Relaxed structures: H2MnOCl2

Films of H2MnOCl2 with (100) faces were cut to different thicknesses. Each has the bulk's composition, and bare surfaces. The in-plane lattice was held at the bulk's, and all atoms relaxed.

H2MnOCl2 (Pnma), spin-polarized, relaxed in HSE06:
{"group": "Pnma", "cell": {"a": 9.069, "b": 3.733, "c": 11.721}, "sites": [["Cl", "4c", 0.0408, 0.75, 0.8793], ["Cl", "4c", 0.1948, 0.25, 0.5975], ["H", "4c", 0.052, 0.75, 0.3604], ["H", "4c", 0.1839, 0.75, 0.2732], ["Mn", "4c", 0.1833, 0.25, 0.9868], ["O", "4c", 0.1584, 0.75, 0.3534]]}

The (100) surface of H2MnOCl2 (Pnma), 4.4 Å film, spin-polarized, relaxed in HSE06:
12
Lattice="3.731 0 0 0 11.7216 0 0 0 16.7211" pbc="T T F"
Cl 2.798 10.126 5.708
Mn 0.933 11.218 6.876
H 2.798 4.615 7.147
Cl 2.798 1.109 7.571
H 2.798 3.259 7.926
O 2.798 4.229 8.023
O 0.933 10.09 8.698
H 0.933 9.119 8.795
Cl 0.933 6.97 9.15
H 0.933 10.476 9.575
Mn 2.798 5.358 9.845
Cl 0.933 4.266 11.013

The (100) surface of H2MnOCl2 (Pnma), 4.4 Å film, spin-polarized, relaxed in PBEsol:
12
Lattice="3.6563 0 0 0 11.3797 0 0 0 16.7211" pbc="T T F"
Cl 2.742 9.866 5.708
Mn 0.914 10.895 6.898
H 2.742 4.501 7.167
Cl 2.742 1.085 7.637
H 2.742 3.104 7.938
O 2.742 4.097 8.049
O 0.914 9.787 8.672
H 0.914 8.794 8.783
Cl 0.914 6.775 9.084
H 0.914 10.191 9.554
Mn 2.742 5.206 9.823
Cl 0.914 4.176 11.013

The (100) surface of H2MnOCl2 (Pnma), 4.4 Å film, spin-polarized, relaxed in r2SCAN:
12
Lattice="3.6838 0 0 0 11.5004 0 0 0 16.7211" pbc="T T F"
Cl 2.763 9.814 5.744
Mn 0.921 10.976 6.852
H 2.763 4.606 7.15
Cl 2.763 1.103 7.495
H 2.763 3.219 7.883
O 2.763 4.188 8.014
O 0.921 9.938 8.707
H 0.921 8.969 8.838
Cl 0.921 6.853 9.226
H 0.921 10.356 9.571
Mn 2.763 5.225 9.869
Cl 0.921 4.063 10.977

The (100) surface of H2MnOCl2 (Pnma), 8.9 Å film, spin-polarized, relaxed in HSE06:
24
Lattice="3.731 0 0 0 11.7216 0 0 0 21.1487" pbc="T T F"
Cl 2.798 11.103 6.188
H 2.798 3.995 6.628
O 2.798 4.01 7.585
Cl 0.933 6.891 7.745
Mn 0.933 11.532 7.724
H 2.798 3.094 7.918
H 0.933 8.938 8.705
Cl 2.798 1.151 8.93
Mn 2.798 5.725 8.919
O 0.933 9.867 8.991
H 0.933 9.897 9.959
Cl 0.933 4.431 10.233
Cl 2.798 7.29 10.915
H 2.798 1.825 11.19
O 2.798 1.855 12.157
Mn 0.933 5.997 12.23
Cl 0.933 10.57 12.219
H 2.798 2.784 12.444
H 0.933 8.627 13.23
Mn 2.798 0.19 13.425
Cl 2.798 4.831 13.403
O 0.933 7.712 13.564
H 0.933 7.726 14.52
Cl 0.933 0.619 14.961

The (100) surface of H2MnOCl2 (Pnma), 8.9 Å film, spin-polarized, relaxed in PBEsol:
24
Lattice="3.6563 0 0 0 11.3797 0 0 0 21.1487" pbc="T T F"
Cl 2.742 10.931 6.274
H 2.742 3.823 6.691
O 2.742 3.86 7.66
Cl 0.914 6.702 7.779
Mn 0.914 11.243 7.818
H 2.742 2.935 8.027
H 0.914 8.623 8.674
Mn 2.742 5.55 8.957
O 0.914 9.567 8.986
Cl 2.742 1.137 9.071
H 0.914 9.587 9.973
Cl 0.914 4.27 10.257
Cl 2.742 7.11 10.891
H 2.742 1.793 11.176
Cl 0.914 10.243 12.078
O 2.742 1.813 12.163
Mn 0.914 5.83 12.192
H 2.742 2.756 12.475
H 0.914 8.445 13.122
Mn 2.742 0.137 13.331
Cl 2.742 4.678 13.369
O 0.914 7.519 13.489
H 0.914 7.557 14.458
Cl 0.914 0.449 14.875

The (100) surface of H2MnOCl2 (Pnma), 8.9 Å film, spin-polarized, relaxed in r2SCAN:
24
Lattice="3.6838 0 0 0 11.5004 0 0 0 21.1487" pbc="T T F"
Cl 2.763 10.976 6.212
H 2.763 3.822 6.671
O 2.763 3.853 7.63
Cl 0.921 6.688 7.706
Mn 0.921 11.326 7.777
H 2.763 2.94 7.981
H 0.921 8.69 8.64
Mn 2.763 5.568 8.933
O 0.921 9.615 8.95
Cl 2.763 1.08 9.061
H 0.921 9.621 9.92
Cl 0.921 4.296 10.281
Cl 2.763 7.204 10.867
H 2.763 1.88 11.228
Cl 0.921 10.421 12.087
O 2.763 1.886 12.199
Mn 0.921 5.932 12.216
H 2.763 2.81 12.509
H 0.921 8.56 13.168
Mn 2.763 0.174 13.372
Cl 2.763 4.812 13.442
O 0.921 7.648 13.519
H 0.921 7.679 14.478
Cl 0.921 0.524 14.937

The (100) surface of H2MnOCl2 (Pnma), 13.3 Å film, spin-polarized, relaxed in HSE06:
36
Lattice="3.731 0 0 0 11.7216 0 0 0 25.5762" pbc="T T F"
Cl 2.798 10.889 6.072
H 2.798 4.159 6.609
O 2.798 4.098 7.564
Mn 0.933 11.447 7.561
H 2.798 3.159 7.824
Cl 0.933 6.926 7.815
Cl 2.798 1.155 8.668
H 0.933 8.951 8.727
Mn 2.798 5.744 8.978
O 0.933 9.895 8.964
H 0.933 9.978 9.929
Cl 0.933 4.436 10.264
H 2.798 1.67 10.909
Cl 2.798 7.276 11.003
O 2.798 1.73 11.875
H 2.798 2.663 12.128
Cl 0.933 10.572 12.17
Mn 0.933 5.998 12.297
Mn 2.798 0.138 13.28
Cl 2.798 4.711 13.406
H 0.933 8.524 13.448
O 0.933 7.591 13.701
Cl 0.933 1.415 14.573
H 0.933 7.531 14.668
Cl 2.798 10.297 15.312
H 2.798 4.117 15.648
O 2.798 4.034 16.613
Mn 0.933 11.605 16.599
H 2.798 3.091 16.849
Cl 0.933 7.016 16.908
Cl 2.798 1.065 17.762
H 0.933 9.02 17.752
Mn 2.798 5.586 18.015
O 0.933 9.958 18.012
H 0.933 10.02 18.967
Cl 0.933 5.028 19.504

The (100) surface of H2MnOCl2 (Pnma), 13.3 Å film, spin-polarized, relaxed in PBEsol:
36
Lattice="3.6563 0 0 0 11.3797 0 0 0 25.5762" pbc="T T F"
Cl 2.742 10.601 6.253
H 2.742 4.004 6.689
O 2.742 3.962 7.657
Mn 0.914 11.118 7.734
H 2.742 3.01 7.948
Cl 0.914 6.756 7.883
Cl 2.742 1.147 8.836
H 0.914 8.634 8.836
Mn 2.742 5.582 9.038
O 0.914 9.593 9.095
H 0.914 9.673 10.079
Cl 0.914 4.282 10.306
H 2.742 1.642 10.942
Cl 2.742 7.105 11.004
O 2.742 1.698 11.928
H 2.742 2.647 12.201
Cl 0.914 10.23 12.198
Mn 0.914 5.833 12.275
Mn 2.742 0.143 13.301
Cl 2.742 4.541 13.378
H 0.914 8.337 13.375
O 0.914 7.388 13.648
Cl 0.914 1.415 14.572
H 0.914 7.332 14.634
Cl 2.742 9.972 15.27
H 2.742 3.983 15.497
O 2.742 3.904 16.481
Mn 0.914 11.272 16.538
H 2.742 2.944 16.74
Cl 0.914 6.837 16.74
H 0.914 8.7 17.628
Cl 2.742 1.066 17.694
Mn 2.742 5.428 17.842
O 0.914 9.652 17.919
H 0.914 9.694 18.888
Cl 0.914 4.911 19.323

The (100) surface of H2MnOCl2 (Pnma), 13.3 Å film, spin-polarized, relaxed in r2SCAN:
36
Lattice="3.6838 0 0 0 11.5004 0 0 0 25.5762" pbc="T T F"
Cl 2.763 10.636 6.156
H 2.763 4.015 6.628
O 2.763 3.974 7.586
Mn 0.921 11.202 7.648
Cl 0.921 6.773 7.76
H 2.763 3.038 7.869
Cl 2.763 1.099 8.784
H 0.921 8.711 8.784
Mn 2.763 5.628 8.963
O 0.921 9.655 9.03
H 0.921 9.733 9.997
Cl 0.921 4.336 10.277
Cl 2.763 7.224 10.936
H 2.763 1.718 10.969
O 2.763 1.787 11.938
H 2.763 2.726 12.185
Cl 0.921 10.446 12.174
Mn 0.921 5.954 12.253
Mn 2.763 0.204 13.324
Cl 2.763 4.696 13.402
H 0.921 8.476 13.391
O 0.921 7.537 13.638
Cl 0.921 1.474 14.64
H 0.921 7.469 14.607
Cl 2.763 10.086 15.299
H 2.763 3.983 15.579
O 2.763 3.905 16.547
Mn 0.921 11.378 16.613
H 2.763 2.961 16.793
Cl 0.921 6.85 16.793
H 0.921 8.788 17.708
Cl 2.763 1.023 17.817
Mn 2.763 5.452 17.928
O 0.921 9.724 17.99
H 0.921 9.765 18.948
Cl 0.921 4.886 19.42
